Relaxed structures: InAlN2

In InAlN2, one Al atom in 9 (site 1 of 3) was replaced by Ga, Cd or Hg. All runs used one cell of 36 atoms, in which the atoms and the lattice relaxed.

Ga substituting for Al (site 1 of 3) in InAlN2 (P3m1), 1 in 9, relaxed in PBE (ABINIT):
{"group": "P31m", "cell": {"a": 5.801, "c": 16.477}, "sites": [["Al", "1a", 0, 0, 0.8288], ["Al", "2b", "1/3", "2/3", 0.1623], ["Al", "2b", "1/3", "2/3", 0.8282], ["Al", "3c", 0, 0.6671, 0.6802], ["Ga", "1a", 0, 0, 0.1624], ["In", "1a", 0, 0, 0.5125], ["In", "2b", "1/3", "2/3", 0.5134], ["In", "3c", 0, 0.6642, 0.3294], ["In", "3c", 0, 0.6656, 0.9944], ["N", "1a", 0, 0, 0.2805], ["N", "1a", 0, 0, 0.647], ["N", "1a", 0, 0, 0.9433], ["N", "2b", "1/3", "2/3", 0.2768], ["N", "2b", "1/3", "2/3", 0.6476], ["N", "2b", "1/3", "2/3", 0.9422], ["N", "3c", 0, 0.6569, 0.1282], ["N", "3c", 0, 0.6658, 0.4609], ["N", "3c", 0, 0.6671, 0.7951]]}

Cd substituting for Al (site 1 of 3) in InAlN2 (P3m1), 1 in 9, spin-polarized, relaxed in PBE (ABINIT):
{"group": "P31m", "cell": {"a": 5.837, "c": 16.548}, "sites": [["Al", "1a", 0, 0, 0.8291], ["Al", "2b", "1/3", "2/3", 0.1602], ["Al", "2b", "1/3", "2/3", 0.8261], ["Al", "3c", 0, 0.6689, 0.6802], ["Cd", "1a", 0, 0, 0.1579], ["In", "1a", 0, 0, 0.511], ["In", "2b", "1/3", "2/3", 0.5158], ["In", "3c", 0, 0.6604, 0.3312], ["In", "3c", 0, 0.6606, 0.9946], ["N", "1a", 0, 0, 0.2926], ["N", "1a", 0, 0, 0.6461], ["N", "1a", 0, 0, 0.9445], ["N", "2b", "1/3", "2/3", 0.2771], ["N", "2b", "1/3", "2/3", 0.6491], ["N", "2b", "1/3", "2/3", 0.9395], ["N", "3c", 0, 0.617, 0.1238], ["N", "3c", 0, 0.6621, 0.4632], ["N", "3c", 0, 0.6691, 0.7947]]}

Hg substituting for Al (site 1 of 3) in InAlN2 (P3m1), 1 in 9, spin-polarized, relaxed in PBE (ABINIT):
{"group": "P31m", "cell": {"a": 5.848, "c": 16.552}, "sites": [["Al", "1a", 0, 0, 0.8288], ["Al", "2b", "1/3", "2/3", 0.1611], ["Al", "2b", "1/3", "2/3", 0.8259], ["Al", "3c", 0, 0.6689, 0.6802], ["Hg", "1a", 0, 0, 0.1574], ["In", "1a", 0, 0, 0.5109], ["In", "2b", "1/3", "2/3", 0.516], ["In", "3c", 0, 0.6585, 0.3316], ["In", "3c", 0, 0.661, 0.9935], ["N", "1a", 0, 0, 0.2956], ["N", "1a", 0, 0, 0.6461], ["N", "1a", 0, 0, 0.9442], ["N", "2b", "1/3", "2/3", 0.2773], ["N", "2b", "1/3", "2/3", 0.6493], ["N", "2b", "1/3", "2/3", 0.9393], ["N", "3c", 0, 0.6073, 0.1228], ["N", "3c", 0, 0.6618, 0.4636], ["N", "3c", 0, 0.669, 0.7946]]}
